Relaxed structures from a DFT study of interstitial Ru in WS2 (P63/mmc)

They can include metastable forms and reference structures, such as a clean host or a free molecule. Learned potentials proposed many of the starting structures, and made any amorphous part.

A periodic cell (RuS36W18, charge +2), relaxed in r2SCAN+rVV10:
55
Lattice="9.5115 0 0 4.7557 8.2372 0 0 0 12.4942" pbc="T T T"
S 1.514 0.877 1.636
S 4.758 0.911 1.565
S 8 0.877 1.629
S 3.163 3.672 1.564
S 6.356 3.674 1.557
S 9.514 3.657 1.601
S 7.918 6.418 1.602
S 11.11 6.42 1.604
S 4.755 6.498 1.632
W 3.177 1.838 3.114
W 6.331 1.839 3.113
W 4.756 4.566 3.112
W 7.924 4.577 3.146
W 11.095 4.577 3.148
W 9.509 7.325 3.148
W 9.505 1.852 3.21
W 6.354 7.31 3.213
W 12.664 7.315 3.213
S 1.618 0.939 4.726
S 4.76 0.942 4.684
S 7.896 0.94 4.73
S 3.192 3.658 4.684
S 6.325 3.655 4.683
S 9.513 3.694 4.729
S 4.757 6.374 4.731
S 7.954 6.397 4.731
S 11.072 6.397 4.732
S 3.194 1.839 7.757
S 6.311 1.84 7.756
S 9.512 1.863 7.757
S 4.752 4.542 7.757
S 7.942 4.582 7.803
S 11.075 4.58 7.804
S 6.371 7.298 7.758
S 9.507 7.295 7.805
S 12.648 7.298 7.761
W 1.603 0.922 9.277
W 4.758 0.912 9.341
W 7.913 0.929 9.274
W 3.171 3.661 9.34
W 6.342 3.659 9.341
W 4.763 6.385 9.276
W 9.511 3.671 9.374
W 7.935 6.397 9.374
W 11.09 6.399 9.375
S 12.758 7.363 10.849
S 9.511 1.742 10.857
S 3.157 1.818 10.884
S 6.349 1.819 10.886
S 4.754 4.581 10.886
S 7.91 4.562 10.93
S 11.103 4.566 10.924
S 9.509 7.325 10.923
S 6.268 7.359 10.86
Ru 14.26 8.232 12.491

A periodic cell (RuS36W18, charge +2, atomic moments summing to 1.7 μB), relaxed in r2SCAN+rVV10:
55
Lattice="9.5115 0 0 4.7557 8.2372 0 0 0 12.4942" pbc="T T T"
Ru 3.164 1.83 0.442
S 7.928 0.923 1.635
S 6.343 3.663 1.632
S 9.517 3.664 1.634
S 4.763 6.405 1.634
S 7.931 6.412 1.633
S 11.099 6.409 1.631
S 1.534 0.888 1.672
S 4.804 0.894 1.672
S 3.175 3.716 1.671
W 3.164 1.824 3.24
W 6.348 1.838 3.199
W 9.493 1.837 3.203
W 4.768 4.577 3.199
W 7.923 4.574 3.183
W 11.078 4.582 3.202
W 6.339 7.302 3.202
W 9.508 7.302 3.202
W 12.679 7.318 3.184
S 1.572 0.908 4.766
S 4.766 0.91 4.765
S 7.924 0.907 4.755
S 3.171 3.676 4.762
S 6.353 3.669 4.758
S 9.506 3.67 4.76
S 4.748 6.41 4.754
S 7.929 6.401 4.76
S 11.106 6.414 4.757
S 3.171 1.829 7.725
S 6.36 1.838 7.737
S 9.493 1.836 7.738
S 4.773 4.586 7.738
S 11.079 4.585 7.738
S 6.336 7.299 7.737
S 9.513 7.296 7.736
S 7.926 4.575 7.761
S 12.68 7.318 7.756
W 1.559 0.9 9.267
W 4.792 0.897 9.265
W 7.929 0.919 9.311
W 3.174 3.701 9.267
W 6.344 3.663 9.314
W 9.517 3.662 9.313
W 4.761 6.407 9.311
W 7.929 6.414 9.312
W 11.099 6.408 9.312
S 3.172 1.83 10.704
S 6.333 1.821 10.861
S 9.513 1.821 10.861
S 4.747 4.575 10.863
S 7.926 4.576 10.872
S 11.1 4.575 10.866
S 6.335 7.327 10.861
S 9.512 7.326 10.864
S 12.679 7.319 10.873

A periodic cell (RuS36W18, charge +4), relaxed in r2SCAN+rVV10:
55
Lattice="9.5115 0 0 4.7557 8.2372 0 0 0 12.4942" pbc="T T T"
Ru 3.147 1.845 0.463
S 7.927 0.929 1.641
S 6.354 3.667 1.634
S 9.518 3.675 1.639
S 4.768 6.404 1.647
S 7.938 6.4 1.635
S 11.099 6.413 1.646
S 1.548 0.892 1.683
S 4.776 0.886 1.674
S 3.158 3.711 1.704
W 6.338 1.847 3.193
W 9.506 1.854 3.203
W 4.775 4.565 3.203
W 7.927 4.571 3.198
W 11.066 4.581 3.226
W 6.364 7.295 3.213
W 9.496 7.296 3.217
W 12.682 7.322 3.193
W 3.159 1.828 3.277
S 7.924 0.913 4.75
S 1.565 0.903 4.779
S 4.773 0.91 4.773
S 3.175 3.68 4.783
S 6.358 3.66 4.769
S 9.5 3.663 4.782
S 4.75 6.405 4.754
S 7.927 6.399 4.785
S 11.107 6.417 4.766
S 3.166 1.829 7.734
S 6.355 1.831 7.727
S 9.494 1.83 7.73
S 4.772 4.588 7.734
S 11.077 4.579 7.731
S 6.33 7.305 7.73
S 9.52 7.298 7.719
S 12.679 7.322 7.74
S 7.923 4.577 7.752
W 1.559 0.9 9.259
W 4.791 0.89 9.251
W 7.931 0.921 9.296
W 3.177 3.707 9.254
W 6.349 3.655 9.296
W 9.514 3.654 9.296
W 4.752 6.415 9.296
W 7.935 6.422 9.292
W 11.106 6.41 9.291
S 3.186 1.822 10.717
S 6.335 1.818 10.849
S 4.753 4.576 10.844
S 11.095 4.572 10.847
S 6.336 7.327 10.841
S 9.516 7.326 10.846
S 9.507 1.823 10.855
S 7.928 4.576 10.85
S 12.675 7.324 10.859

A periodic cell (RuS36W18), relaxed in r2SCAN+rVV10:
55
Lattice="9.5115 0 0 4.7557 8.2372 0 0 0 12.4942" pbc="T T T"
Ru 3.151 1.823 0.473
S 1.534 0.89 1.635
S 4.793 0.909 1.634
S 7.931 0.923 1.642
S 3.182 3.702 1.634
S 6.331 3.658 1.641
S 9.528 3.659 1.648
S 4.761 6.41 1.639
S 7.931 6.423 1.646
S 11.11 6.413 1.636
W 3.163 1.821 3.232
W 6.343 1.82 3.196
W 9.494 1.82 3.209
W 4.747 4.582 3.196
W 7.92 4.571 3.183
W 11.097 4.585 3.202
W 6.324 7.311 3.205
W 9.52 7.314 3.199
W 12.681 7.32 3.196
S 6.349 3.667 4.747
S 7.935 6.401 4.747
S 1.574 0.909 4.762
S 4.767 0.908 4.755
S 7.921 0.909 4.762
S 3.172 3.673 4.756
S 9.508 3.674 4.75
S 4.748 6.407 4.762
S 11.111 6.416 4.76
S 3.17 1.83 7.733
S 6.358 1.842 7.736
S 9.497 1.838 7.738
S 4.774 4.581 7.738
S 11.076 4.581 7.737
S 6.338 7.301 7.737
S 9.509 7.298 7.734
S 7.926 4.575 7.761
S 12.68 7.319 7.753
W 1.573 0.908 9.275
W 4.781 0.904 9.27
W 7.93 0.924 9.307
W 3.174 3.689 9.274
W 6.344 3.663 9.313
W 9.519 3.661 9.312
W 4.765 6.406 9.307
W 7.929 6.417 9.312
W 11.095 6.406 9.303
S 3.177 1.83 10.784
S 6.326 1.817 10.859
S 9.52 1.816 10.861
S 4.74 4.57 10.861
S 7.926 4.577 10.87
S 11.107 4.572 10.861
S 6.333 7.334 10.861
S 9.514 7.332 10.859
S 12.678 7.319 10.862

A periodic cell (RuS36W18, atomic moments summing to 1.7 μB), relaxed in r2SCAN+rVV10:
55
Lattice="9.5115 0 0 4.7557 8.2372 0 0 0 12.4942" pbc="T T T"
Ru 3.084 1.826 0.458
S 1.486 0.84 1.642
S 4.799 0.921 1.627
S 7.918 0.924 1.643
S 3.211 3.725 1.641
S 6.352 3.672 1.643
S 9.525 3.653 1.641
S 7.924 6.414 1.643
S 11.101 6.414 1.636
S 4.761 6.402 1.651
W 3.159 1.831 3.227
W 6.346 1.847 3.209
W 9.492 1.82 3.214
W 4.777 4.579 3.222
W 7.936 4.575 3.196
W 11.096 4.579 3.199
W 6.332 7.298 3.229
W 9.505 7.314 3.201
W 12.677 7.321 3.199
S 1.586 0.914 4.769
S 4.756 0.919 4.754
S 7.92 0.909 4.77
S 3.174 3.666 4.762
S 6.368 3.669 4.772
S 9.52 3.665 4.761
S 4.744 6.41 4.778
S 7.944 6.402 4.768
S 11.1 6.411 4.758
S 3.174 1.83 7.719
S 6.361 1.837 7.73
S 9.494 1.836 7.732
S 4.775 4.585 7.729
S 11.076 4.585 7.731
S 6.338 7.301 7.729
S 9.512 7.299 7.731
S 7.927 4.575 7.755
S 12.679 7.319 7.752
W 1.571 0.905 9.26
W 4.786 0.903 9.262
W 7.93 0.92 9.307
W 3.176 3.693 9.259
W 6.343 3.661 9.306
W 9.518 3.66 9.307
W 4.763 6.407 9.304
W 7.928 6.414 9.306
W 11.095 6.405 9.304
S 3.183 1.836 10.747
S 6.33 1.82 10.858
S 9.526 1.818 10.859
S 4.743 4.57 10.856
S 7.925 4.575 10.87
S 11.107 4.568 10.859
S 6.339 7.336 10.857
S 9.512 7.33 10.859
S 12.679 7.318 10.867

A periodic cell (RuS36W18, charge -2), relaxed in r2SCAN+rVV10:
55
Lattice="9.5115 0 0 4.7557 8.2372 0 0 0 12.4942" pbc="T T T"
Ru 3.156 1.817 0.503
S 1.481 0.861 1.578
S 4.851 0.881 1.581
S 6.341 3.663 1.649
S 9.521 3.66 1.649
S 3.186 3.755 1.579
S 7.93 6.419 1.649
S 7.925 0.928 1.655
S 4.76 6.403 1.653
S 11.103 6.409 1.656
W 3.161 1.822 3.181
W 6.343 1.838 3.222
W 9.493 1.834 3.224
W 4.761 4.575 3.22
W 7.926 4.577 3.203
W 11.091 4.574 3.216
W 6.334 7.304 3.221
W 9.509 7.313 3.216
W 12.68 7.32 3.207
S 1.604 0.926 4.748
S 4.734 0.928 4.746
S 3.172 3.636 4.747
S 7.923 0.909 4.778
S 6.355 3.671 4.772
S 9.507 3.668 4.768
S 4.749 6.409 4.777
S 7.929 6.405 4.766
S 11.106 6.411 4.771
S 3.17 1.831 7.719
S 6.356 1.841 7.731
S 9.493 1.837 7.73
S 4.773 4.58 7.733
S 11.079 4.581 7.733
S 6.338 7.301 7.726
S 9.51 7.304 7.731
S 7.929 4.575 7.757
S 12.68 7.32 7.753
W 1.578 0.909 9.261
W 4.769 0.911 9.264
W 7.929 0.924 9.305
W 3.173 3.677 9.268
W 6.345 3.662 9.306
W 9.523 3.657 9.307
W 4.767 6.407 9.304
W 7.928 6.42 9.304
W 11.094 6.406 9.3
S 3.161 1.827 10.829
S 6.317 1.82 10.857
S 9.533 1.813 10.859
S 4.739 4.563 10.856
S 7.928 4.577 10.865
S 11.112 4.565 10.856
S 6.34 7.345 10.859
S 9.509 7.341 10.855
S 12.68 7.319 10.86

A periodic cell (RuS36W18, charge -1, atomic moments summing to 0.8 μB), relaxed in r2SCAN+rVV10:
55
Lattice="9.5115 0 0 4.7557 8.2372 0 0 0 12.4942" pbc="T T T"
Ru 3.154 1.822 0.486
S 1.512 0.877 1.611
S 4.817 0.897 1.615
S 7.929 0.925 1.65
S 3.183 3.725 1.613
S 6.335 3.66 1.648
S 4.76 6.407 1.648
S 7.931 6.422 1.65
S 11.106 6.411 1.648
S 9.526 3.66 1.651
W 3.163 1.822 3.214
W 6.344 1.828 3.212
W 9.494 1.827 3.219
W 4.753 4.579 3.211
W 7.923 4.574 3.196
W 11.094 4.58 3.214
W 6.329 7.308 3.216
W 9.514 7.313 3.212
W 12.681 7.32 3.203
S 1.587 0.916 4.758
S 4.754 0.917 4.755
S 7.922 0.908 4.772
S 3.172 3.656 4.756
S 6.352 3.669 4.761
S 9.506 3.67 4.762
S 4.748 6.409 4.771
S 7.931 6.402 4.76
S 11.11 6.414 4.768
S 3.17 1.83 7.724
S 6.357 1.841 7.73
S 9.495 1.838 7.732
S 4.774 4.581 7.732
S 11.077 4.581 7.732
S 6.338 7.302 7.73
S 9.509 7.3 7.73
S 7.928 4.575 7.757
S 12.681 7.319 7.75
W 1.575 0.908 9.265
W 4.776 0.907 9.262
W 7.93 0.925 9.303
W 3.174 3.684 9.267
W 6.344 3.662 9.306
W 9.521 3.659 9.307
W 4.766 6.406 9.303
W 7.929 6.418 9.305
W 11.094 6.406 9.298
S 3.171 1.829 10.8
S 6.322 1.818 10.855
S 9.526 1.815 10.857
S 4.74 4.566 10.855
S 7.926 4.576 10.865
S 11.11 4.569 10.855
S 6.337 7.339 10.857
S 9.512 7.336 10.854
S 12.679 7.319 10.857

A periodic cell (RuS36W18, charge +1, atomic moments summing to 0.9 μB), relaxed in r2SCAN+rVV10:
55
Lattice="9.5115 0 0 4.7557 8.2372 0 0 0 12.4942" pbc="T T T"
Ru 3.146 1.889 0.45
S 4.77 0.893 1.649
S 7.926 0.92 1.626
S 6.333 3.666 1.632
S 9.528 3.662 1.632
S 4.765 6.409 1.635
S 7.931 6.405 1.634
S 11.101 6.413 1.628
S 1.564 0.872 1.658
S 3.183 3.747 1.66
W 3.159 1.829 3.239
W 6.34 1.83 3.184
W 9.5 1.824 3.187
W 4.758 4.588 3.207
W 7.925 4.566 3.181
W 11.092 4.592 3.203
W 6.34 7.296 3.208
W 9.507 7.299 3.201
W 12.68 7.321 3.185
S 7.922 0.912 4.745
S 9.508 3.656 4.749
S 1.569 0.904 4.761
S 4.766 0.908 4.754
S 3.17 3.676 4.767
S 6.355 3.657 4.751
S 4.746 6.413 4.763
S 7.934 6.389 4.759
S 11.108 6.418 4.759
S 3.171 1.826 7.73
S 6.359 1.838 7.74
S 9.494 1.837 7.741
S 4.774 4.583 7.739
S 11.078 4.584 7.739
S 6.337 7.299 7.738
S 9.513 7.299 7.738
S 7.927 4.575 7.762
S 12.681 7.32 7.757
W 1.563 0.899 9.271
W 4.787 0.897 9.272
W 7.929 0.921 9.314
W 3.173 3.693 9.27
W 6.344 3.663 9.316
W 9.517 3.662 9.315
W 4.761 6.405 9.312
W 7.929 6.413 9.315
W 11.098 6.406 9.311
S 3.17 1.823 10.736
S 6.333 1.821 10.866
S 9.517 1.82 10.867
S 4.743 4.57 10.864
S 7.926 4.577 10.876
S 11.106 4.571 10.866
S 6.334 7.327 10.864
S 9.515 7.325 10.866
S 12.68 7.319 10.874

A periodic cell (RuS36W18, charge +1, atomic moments summing to 2.6 μB), relaxed in r2SCAN+rVV10:
55
Lattice="9.5115 0 0 4.7557 8.2372 0 0 0 12.4942" pbc="T T T"
Ru 3.163 1.825 0.443
S 6.347 3.666 1.648
S 9.514 3.665 1.647
S 7.929 6.41 1.647
S 11.097 6.408 1.65
S 1.514 0.877 1.667
S 4.822 0.886 1.669
S 7.926 0.926 1.652
S 3.176 3.731 1.67
S 4.762 6.404 1.651
W 3.164 1.824 3.239
W 6.349 1.845 3.221
W 9.494 1.843 3.222
W 4.772 4.575 3.22
W 7.926 4.576 3.204
W 11.077 4.579 3.22
W 6.342 7.3 3.222
W 9.505 7.302 3.22
W 12.678 7.319 3.202
S 1.582 0.914 4.774
S 4.758 0.915 4.773
S 7.924 0.907 4.774
S 3.171 3.663 4.772
S 6.355 3.67 4.78
S 9.506 3.667 4.78
S 4.748 6.409 4.773
S 7.928 6.402 4.78
S 11.104 6.411 4.773
S 3.17 1.83 7.708
S 6.361 1.838 7.722
S 9.49 1.836 7.723
S 4.774 4.588 7.722
S 7.927 4.575 7.747
S 11.078 4.587 7.722
S 6.335 7.298 7.722
S 9.514 7.298 7.721
S 12.68 7.319 7.744
W 1.559 0.9 9.247
W 4.79 0.899 9.247
W 3.174 3.7 9.248
W 7.929 0.919 9.299
W 6.343 3.663 9.298
W 9.518 3.661 9.298
W 4.761 6.407 9.299
W 7.929 6.414 9.297
W 11.097 6.407 9.298
S 3.17 1.83 10.697
S 6.33 1.821 10.848
S 9.52 1.82 10.848
S 4.745 4.57 10.849
S 6.338 7.332 10.848
S 9.511 7.33 10.85
S 7.926 4.575 10.86
S 11.104 4.57 10.851
S 12.68 7.319 10.862

A periodic cell (RuS76W38, charge +2), relaxed in r2SCAN+rVV10:
115
Lattice="-11.0967 -8.2372 0 -12.6819 5.4914 0 -6.341 0 -12.4942" pbc="T T T"
S -15.919 -7.357 -10.855
S -23.786 -4.57 -10.923
S -20.607 -4.569 -10.923
S -17.437 -4.591 -10.893
S -14.267 -4.568 -10.919
S -25.363 -1.829 -10.921
S -22.193 -1.826 -10.928
S -19.021 -1.834 -10.923
S -15.851 -1.834 -10.919
S -12.677 -1.821 -10.919
S -9.496 -1.816 -10.892
S -23.774 0.924 -10.923
S -20.612 0.919 -10.922
S -17.434 0.916 -10.92
S -14.274 0.921 -10.92
S -11.101 0.917 -10.919
S -7.858 0.878 -10.856
S -19.023 3.743 -10.854
S -15.87 3.673 -10.893
W -14.256 -6.396 -9.363
W -25.365 -3.656 -9.352
W -22.194 -3.655 -9.368
W -19.023 -3.658 -9.352
W -12.68 -3.654 -9.363
W -23.777 -0.912 -9.368
W -20.608 -0.912 -9.367
W -17.436 -0.914 -9.362
W -14.267 -0.911 -9.361
W -22.193 1.835 -9.352
W -19.023 1.82 -9.363
W -15.854 1.833 -9.35
W -12.684 1.834 -9.363
W -9.522 1.841 -9.365
W -17.438 -6.384 -9.274
W -15.851 -3.658 -9.349
W -11.096 -0.91 -9.349
W -7.942 -0.921 -9.273
W -17.421 4.57 -9.274
S -15.825 -7.303 -7.751
S -20.618 -4.574 -7.8
S -14.256 -4.573 -7.796
S -11.099 -4.577 -7.801
S -17.438 -4.535 -7.76
S -25.359 -1.818 -7.798
S -22.192 -1.826 -7.806
S -19.026 -1.822 -7.8
S -15.85 -1.822 -7.797
S -12.687 -1.827 -7.797
S -9.544 -1.846 -7.76
S -20.602 0.912 -7.798
S -17.444 0.911 -7.795
S -14.264 0.915 -7.797
S -11.099 0.929 -7.797
S -7.955 0.935 -7.751
S -15.82 3.646 -7.762
S -12.675 3.665 -7.8
S -19.023 3.632 -7.75
S -17.444 -6.41 -4.695
S -14.299 -6.391 -4.734
S -11.096 -6.377 -4.745
S -22.164 -3.68 -4.744
S -19.02 -3.674 -4.698
S -15.855 -3.66 -4.698
S -12.675 -3.656 -4.7
S -9.517 -3.657 -4.697
S -20.576 -0.9 -4.734
S -17.432 -0.918 -4.697
S -14.269 -0.923 -4.698
S -11.093 -0.923 -4.695
S -7.926 -0.919 -4.689
S -4.76 -0.927 -4.696
S -19.02 1.832 -4.693
S -15.863 1.828 -4.698
S -12.681 1.79 -4.735
S -9.501 1.829 -4.695
S -14.294 4.557 -4.744
W -12.697 -7.315 -3.221
W -22.177 -1.824 -3.22
W -12.681 3.639 -3.222
W -20.597 -4.586 -3.13
W -17.435 -4.58 -3.132
W -14.265 -4.579 -3.145
W -11.097 -4.566 -3.132
W -7.927 -4.58 -3.142
W -19.023 -1.835 -3.145
W -15.852 -1.834 -3.134
W -12.683 -1.831 -3.133
W -9.511 -1.833 -3.128
W -6.343 -1.833 -3.127
W -17.439 0.909 -3.131
W -14.268 0.913 -3.145
W -11.096 0.913 -3.143
W -7.925 0.91 -3.127
W -4.754 0.911 -3.143
W -15.864 3.651 -3.131
S -11.097 -6.487 -1.64
S -14.249 -6.418 -1.602
S -19.018 -3.662 -1.575
S -15.845 -3.666 -1.575
S -12.685 -3.661 -1.576
S -9.508 -3.664 -1.573
S -6.345 -3.669 -1.571
S -22.26 -3.624 -1.639
S -20.623 -0.929 -1.602
S -17.442 -0.924 -1.575
S -14.268 -0.911 -1.576
S -11.098 -0.911 -1.572
S -7.926 -0.919 -1.567
S -4.756 -0.916 -1.573
S -15.852 1.823 -1.575
S -12.682 1.846 -1.603
S -9.512 1.824 -1.573
S -6.333 1.825 -1.572
S -14.198 4.613 -1.641
Ru -0.003 -0.002 0

A periodic cell (RuS76W38, atomic moments summing to 1.7 μB), relaxed in r2SCAN+rVV10:
115
Lattice="-11.0967 -8.2372 0 -12.6819 5.4914 0 -6.341 0 -12.4942" pbc="T T T"
Ru -27.05 -0.919 -12.051
S -15.964 -7.411 -10.87
S -23.783 -4.579 -10.889
S -20.605 -4.577 -10.893
S -17.429 -4.591 -10.878
S -14.237 -4.511 -10.864
S -25.333 -1.839 -10.88
S -22.191 -1.826 -10.889
S -19.017 -1.832 -10.896
S -15.851 -1.825 -10.888
S -12.671 -1.826 -10.881
S -9.508 -1.83 -10.883
S -23.777 0.921 -10.879
S -20.607 0.915 -10.889
S -17.438 0.918 -10.89
S -14.267 0.916 -10.892
S -11.095 0.916 -10.892
S -7.938 0.91 -10.879
S -19.029 3.65 -10.873
S -15.868 3.665 -10.874
W -17.46 -6.415 -9.302
W -14.278 -6.405 -9.284
W -25.371 -3.673 -9.316
W -22.192 -3.661 -9.335
W -19.018 -3.662 -9.332
W -15.855 -3.652 -9.317
W -12.655 -3.645 -9.297
W -23.766 -0.9 -9.312
W -20.602 -0.918 -9.331
W -17.434 -0.913 -9.331
W -14.262 -0.911 -9.328
W -11.093 -0.908 -9.322
W -7.93 -0.919 -9.314
W -22.19 1.83 -9.322
W -19.025 1.824 -9.32
W -15.85 1.829 -9.326
W -12.679 1.83 -9.33
W -9.515 1.831 -9.325
W -17.453 4.547 -9.283
S -20.606 -4.572 -7.772
S -17.44 -4.568 -7.756
S -25.36 -1.833 -7.759
S -22.182 -1.837 -7.767
S -19.017 -1.833 -7.772
S -15.849 -1.819 -7.764
S -12.677 -1.809 -7.753
S -9.515 -1.832 -7.76
S -20.607 0.906 -7.765
S -17.433 0.911 -7.766
S -14.263 0.917 -7.767
S -11.098 0.922 -7.764
S -12.674 3.657 -7.768
S -15.861 -7.327 -7.74
S -14.264 -4.566 -7.75
S -11.08 -4.575 -7.744
S -7.945 0.911 -7.747
S -19.042 3.641 -7.74
S -15.841 3.644 -7.744
S -11.126 -6.4 -4.754
S -22.201 -3.693 -4.756
S -19.014 -3.695 -4.755
S -9.536 -3.638 -4.756
S -20.602 -0.917 -4.781
S -17.404 -0.909 -4.757
S -18.996 1.855 -4.761
S -17.435 -6.417 -4.713
S -14.274 -6.408 -4.711
S -15.846 -3.667 -4.717
S -12.69 -3.657 -4.716
S -14.257 -0.915 -4.714
S -11.102 -0.91 -4.713
S -7.927 -0.909 -4.718
S -4.749 -0.91 -4.714
S -15.841 1.833 -4.718
S -12.685 1.822 -4.713
S -9.513 1.819 -4.717
S -14.272 4.573 -4.718
W -12.683 -7.322 -3.161
W -20.609 -4.574 -3.178
W -17.438 -4.583 -3.163
W -14.266 -4.579 -3.15
W -11.093 -4.58 -3.178
W -7.92 -4.544 -3.241
W -22.214 -1.846 -3.236
W -18.991 -1.848 -3.234
W -15.847 -1.83 -3.165
W -9.515 -1.83 -3.163
W -6.338 -1.831 -3.165
W -17.44 0.912 -3.179
W -7.926 0.914 -3.151
W -15.853 3.659 -3.152
W -12.681 3.658 -3.163
W -12.68 -1.831 -3.149
W -14.267 0.911 -3.15
W -11.099 0.915 -3.149
W -4.756 0.913 -3.147
S -20.589 -0.908 -1.754
S -14.261 -6.41 -1.588
S -11.071 -6.416 -1.625
S -15.856 -3.66 -1.597
S -12.669 -3.67 -1.596
S -9.491 -3.676 -1.627
S -6.357 -3.675 -1.629
S -22.187 -3.638 -1.627
S -19.023 -3.643 -1.626
S -17.451 -0.924 -1.627
S -14.27 -0.92 -1.589
S -11.092 -0.918 -1.589
S -7.926 -0.922 -1.597
S -4.759 -0.922 -1.59
S -15.864 1.823 -1.597
S -12.683 1.835 -1.589
S -9.511 1.843 -1.596
S -6.342 1.833 -1.588
S -14.263 4.576 -1.596

A periodic cell (RuS76W38, charge -2), relaxed in r2SCAN+rVV10:
115
Lattice="-11.0967 -8.2372 0 -12.6819 5.4914 0 -6.341 0 -12.4942" pbc="T T T"
Ru -26.948 -0.914 -11.986
S -15.945 -7.376 -10.935
S -23.779 -4.579 -10.874
S -20.605 -4.577 -10.88
S -17.428 -4.581 -10.874
S -14.266 -4.468 -10.935
S -25.27 -1.884 -10.934
S -22.19 -1.828 -10.874
S -19.019 -1.832 -10.882
S -15.855 -1.829 -10.873
S -12.678 -1.829 -10.873
S -9.513 -1.831 -10.88
S -23.786 0.911 -10.874
S -20.611 0.915 -10.882
S -17.437 0.92 -10.882
S -14.267 0.918 -10.88
S -11.096 0.916 -10.883
S -7.928 0.918 -10.874
S -19.022 3.659 -10.874
S -15.852 3.671 -10.874
W -17.449 -6.401 -9.298
W -14.265 -6.406 -9.314
W -25.362 -3.674 -9.298
W -22.189 -3.663 -9.318
W -19.02 -3.661 -9.319
W -15.863 -3.653 -9.298
W -12.67 -3.653 -9.297
W -23.766 -0.91 -9.298
W -20.603 -0.917 -9.317
W -17.437 -0.909 -9.317
W -14.266 -0.911 -9.317
W -11.096 -0.91 -9.316
W -7.929 -0.916 -9.318
W -22.193 1.831 -9.318
W -19.027 1.829 -9.317
W -15.852 1.832 -9.318
W -12.678 1.829 -9.316
W -9.515 1.828 -9.316
W -17.438 4.563 -9.298
S -15.841 -7.315 -7.757
S -20.604 -4.577 -7.759
S -14.267 -4.588 -7.756
S -25.373 -1.825 -7.757
S -19.019 -1.831 -7.759
S -9.513 -1.831 -7.758
S -20.609 0.914 -7.759
S -17.438 0.919 -7.759
S -14.267 0.919 -7.758
S -11.096 0.916 -7.754
S -17.445 -4.571 -7.746
S -11.087 -4.571 -7.746
S -22.182 -1.837 -7.75
S -15.851 -1.818 -7.749
S -12.682 -1.818 -7.748
S -7.935 0.909 -7.749
S -19.033 3.656 -7.749
S -15.852 3.651 -7.745
S -12.671 3.655 -7.749
S -20.608 -0.916 -4.754
S -17.434 -6.417 -4.68
S -14.277 -6.404 -4.679
S -11.129 -6.398 -4.726
S -22.201 -3.693 -4.726
S -19.015 -3.693 -4.726
S -15.848 -3.664 -4.685
S -12.692 -3.655 -4.684
S -9.535 -3.639 -4.726
S -17.407 -0.907 -4.726
S -14.259 -0.913 -4.679
S -11.104 -0.91 -4.679
S -7.926 -0.911 -4.684
S -4.748 -0.908 -4.68
S -15.842 1.835 -4.683
S -12.684 1.821 -4.679
S -9.513 1.818 -4.683
S -18.999 1.853 -4.726
S -14.272 4.574 -4.685
W -7.926 -4.556 -3.205
W -22.211 -1.841 -3.205
W -19.005 -1.841 -3.204
W -12.684 -7.318 -3.132
W -20.608 -4.57 -3.147
W -17.441 -4.579 -3.132
W -14.268 -4.577 -3.118
W -11.091 -4.58 -3.147
W -15.852 -1.827 -3.131
W -12.681 -1.83 -3.115
W -9.515 -1.833 -3.131
W -6.337 -1.832 -3.132
W -17.443 0.912 -3.147
W -14.267 0.913 -3.114
W -11.098 0.915 -3.114
W -7.925 0.914 -3.118
W -4.754 0.915 -3.113
W -15.852 3.661 -3.118
W -12.679 3.658 -3.132
S -20.608 -0.915 -1.668
S -14.26 -6.407 -1.554
S -11.068 -6.417 -1.595
S -15.86 -3.656 -1.563
S -12.668 -3.671 -1.563
S -9.488 -3.682 -1.594
S -6.364 -3.681 -1.595
S -22.187 -3.631 -1.594
S -19.028 -3.631 -1.594
S -17.467 -0.925 -1.594
S -14.274 -0.919 -1.554
S -11.091 -0.92 -1.554
S -7.926 -0.925 -1.564
S -4.759 -0.922 -1.556
S -15.868 1.823 -1.563
S -12.681 1.837 -1.554
S -9.51 1.847 -1.563
S -6.344 1.836 -1.556
S -14.259 4.58 -1.564
